Monoclinic Hf2CrN3 from first principles

The starting structure is that of HfN (Fm-3m), with 1/3 of the Hf replaced by Cr in one ordered arrangement.

Method
VASP relaxed the cell in PBEsol, with PBE PAW potentials (N, Cr_pv, Hf_pv), a 520 eV cutoff, Gaussian smearing of 0.1 eV. That geometry also served for r2SCAN (VASP). A copy was also relaxed with the machine-learned potential MACE-MPA-0.

Computing times, on virtual CPUs of a shared server
Method | k-points | One run
PBEsol (VASP) | 8×8×7 | 3.7 min on 12 CPUs
r2SCAN (VASP) | 8×8×7 | 23 min on 12 CPUs
MACE-MPA-0 | n/a | under 1 s on 1 CPU
One run is the wall time to compute the 12-atom cell from scratch, at fixed geometry with those k-points, plus any analysis of its bands, orbitals and charges, which differs between methods.

The density of states is a broadened average over interpolated bands, and can be 20% or more from the value at the Fermi level itself. Bulk Hf2CrN3 was computed with parallel spins. At its relaxed geometry under PBEsol, one antiparallel start ends about 285 meV per magnetic atom higher, and no other order was tried.

Structure
data_Hf2CrN3
_symmetry_space_group_name_H-M 'C2/c'
_symmetry_Int_Tables_number 15
_cell_length_a 5.328
_cell_length_b 9.323
_cell_length_c 5.391
_cell_angle_alpha 90
_cell_angle_beta 108.9
_cell_angle_gamma 90
loop_
_atom_site_label
_atom_site_fract_x
_atom_site_fract_y
_atom_site_fract_z
N1 0.2448 0.0821 0.0022
N2 0.25 0.75 0
Cr1 0 0.0763 0.25
Hf1 0 0.4179 0.25
Hf2 0 0.2446 0.75

Properties
Property | PBEsol | MACE-MPA-0 | r2SCAN
Formation energy (eV/atom) | −1.478 | −1.331 | n/a
Spin moment per atom (μB) | 0.33 | n/a | 0.44
Volume per atom (Å³) | 10.56 | 10.75 | n/a
Bulk modulus (GPa) | n/a | 211 | n/a
Density of states within 0.4 eV of E_F (states/eV per atom) | 0.43 | n/a | 0.37

It has no band gap in PBEsol, and the states at the Fermi level are mainly Cr d and Hf d.

Stability
At 0 K, MACE-MPA-0 finds no imaginary vibration at the zone centre. In PBEsol another ordering, of space group C2/m, lies 18 meV/atom lower.